Relaxed structures: In6AlP2As5

In In6AlP2As5, every P atom was replaced by N or Sb. Each began in the structure of In6AlP2As5, and the atoms and the lattice relaxed within its symmetry.

In6AlP2As5 (Cm), relaxed in r2SCAN (VASP):
{"group": "Cm", "cell": {"a": 18.431, "b": 4.232, "c": 10.369, "beta": 111.95}, "sites": [["Al", "2a", 0.1437, 0, 0.178], ["As", "2a", 0.0077, 0, 0.0101], ["As", "2a", 0.071, 0.5, 0.7093], ["As", "2a", 0.1426, 0, 0.4141], ["As", "2a", 0.2084, 0.5, 0.1484], ["As", "2a", 0.288, 0, 0.8585], ["In", "2a", 0.0685, 0.5, 0.454], ["In", "2a", 0.2142, 0.5, 0.8971], ["In", "2a", 0.2867, 0, 0.6031], ["In", "2a", 0.3566, 0.5, 0.3245], ["In", "2a", 0.432, 0, 0.045], ["In", "2a", 0.4979, 0.5, 0.7489], ["P", "2a", 0.3572, 0.5, 0.5721], ["P", "2a", 0.4255, 0, 0.2869]]}

In6AlP2As5 (Cm), relaxed in PBE (SIESTA):
{"group": "Cm", "cell": {"a": 18.736, "b": 4.302, "c": 10.541, "beta": 111.96}, "sites": [["Al", "2a", 0.1437, 0, 0.178], ["As", "2a", 0.0078, 0, 0.0104], ["As", "2a", 0.0709, 0.5, 0.7092], ["As", "2a", 0.1425, 0, 0.4138], ["As", "2a", 0.2083, 0.5, 0.1486], ["As", "2a", 0.2881, 0, 0.8585], ["In", "2a", 0.0684, 0.5, 0.4537], ["In", "2a", 0.2142, 0.5, 0.8971], ["In", "2a", 0.2868, 0, 0.6029], ["In", "2a", 0.3566, 0.5, 0.3246], ["In", "2a", 0.4321, 0, 0.0455], ["In", "2a", 0.4978, 0.5, 0.7488], ["P", "2a", 0.3573, 0.5, 0.572], ["P", "2a", 0.4254, 0, 0.287]]}

In6AlN2As5 (Cm), relaxed in PBEsol (VASP):
{"group": "Cm", "cell": {"a": 17.387, "b": 4.031, "c": 9.875, "beta": 110.78}, "sites": [["Al", "2a", 0.1479, 0, 0.1722], ["As", "2a", 0.0022, 0, 0.0213], ["As", "2a", 0.0578, 0.5, 0.7064], ["As", "2a", 0.1443, 0, 0.4147], ["As", "2a", 0.2223, 0.5, 0.1473], ["As", "2a", 0.2969, 0, 0.8471], ["In", "2a", 0.0569, 0.5, 0.4436], ["In", "2a", 0.2113, 0.5, 0.8762], ["In", "2a", 0.3017, 0, 0.5819], ["In", "2a", 0.3737, 0.5, 0.3462], ["In", "2a", 0.4274, 0, 0.088], ["In", "2a", 0.4735, 0.5, 0.7403], ["N", "2a", 0.3575, 0.5, 0.5568], ["N", "2a", 0.4264, 0, 0.308]]}

In6AlN2As5 (Cm), relaxed in PBE (SIESTA):
{"group": "Cm", "cell": {"a": 17.785, "b": 4.123, "c": 10.084, "beta": 110.96}, "sites": [["Al", "2a", 0.1474, 0, 0.1733], ["As", "2a", 0.003, 0, 0.0203], ["As", "2a", 0.0588, 0.5, 0.7056], ["As", "2a", 0.144, 0, 0.414], ["As", "2a", 0.2202, 0.5, 0.1484], ["As", "2a", 0.296, 0, 0.8489], ["In", "2a", 0.057, 0.5, 0.4426], ["In", "2a", 0.2116, 0.5, 0.879], ["In", "2a", 0.301, 0, 0.584], ["In", "2a", 0.3725, 0.5, 0.3451], ["In", "2a", 0.429, 0, 0.0863], ["In", "2a", 0.4752, 0.5, 0.7387], ["N", "2a", 0.3578, 0.5, 0.5577], ["N", "2a", 0.4266, 0, 0.306]]}

In6AlSb2As5 (Cm), relaxed in r2SCAN (VASP):
{"group": "Cm", "cell": {"a": 19.008, "b": 4.366, "c": 10.66, "beta": 111.9}, "sites": [["Al", "2a", 0.1398, 0, 0.1789], ["As", "2a", 0.0099, 0, 0.0029], ["As", "2a", 0.0807, 0.5, 0.7141], ["As", "2a", 0.1415, 0, 0.4141], ["As", "2a", 0.1993, 0.5, 0.1445], ["As", "2a", 0.2862, 0, 0.8664], ["In", "2a", 0.0132, 0, 0.7564], ["In", "2a", 0.075, 0.5, 0.4615], ["In", "2a", 0.2176, 0.5, 0.9073], ["In", "2a", 0.277, 0, 0.6127], ["In", "2a", 0.3429, 0.5, 0.3114], ["In", "2a", 0.4334, 0, 0.0207], ["Sb", "2a", 0.3593, 0.5, 0.5826], ["Sb", "2a", 0.4242, 0, 0.2765]]}

In6AlSb2As5 (Cm), relaxed in PBEsol (VASP):
{"group": "Cm", "cell": {"a": 18.935, "b": 4.354, "c": 10.626, "beta": 111.9}, "sites": [["Al", "2a", 0.14, 0, 0.179], ["As", "2a", 0.0095, 0, 0.0025], ["As", "2a", 0.0807, 0.5, 0.7142], ["As", "2a", 0.1415, 0, 0.4148], ["As", "2a", 0.1993, 0.5, 0.1442], ["As", "2a", 0.2863, 0, 0.8664], ["In", "2a", 0.0133, 0, 0.7564], ["In", "2a", 0.0748, 0.5, 0.4615], ["In", "2a", 0.2178, 0.5, 0.9073], ["In", "2a", 0.2771, 0, 0.6128], ["In", "2a", 0.3429, 0.5, 0.3115], ["In", "2a", 0.4334, 0, 0.0205], ["Sb", "2a", 0.3595, 0.5, 0.5826], ["Sb", "2a", 0.4241, 0, 0.2763]]}

In6AlSb2As5 (Cm), relaxed in PBE (SIESTA):
{"group": "Cm", "cell": {"a": 19.33, "b": 4.44, "c": 10.844, "beta": 111.91}, "sites": [["Al", "2a", 0.1401, 0, 0.1789], ["As", "2a", 0.0099, 0, 0.0038], ["As", "2a", 0.0802, 0.5, 0.7139], ["As", "2a", 0.1416, 0, 0.4138], ["As", "2a", 0.1994, 0.5, 0.1445], ["As", "2a", 0.2863, 0, 0.8659], ["In", "2a", 0.0127, 0, 0.7567], ["In", "2a", 0.0749, 0.5, 0.4612], ["In", "2a", 0.2174, 0.5, 0.9067], ["In", "2a", 0.2774, 0, 0.6122], ["In", "2a", 0.3432, 0.5, 0.3115], ["In", "2a", 0.4333, 0, 0.0217], ["Sb", "2a", 0.3593, 0.5, 0.582], ["Sb", "2a", 0.4243, 0, 0.277]]}
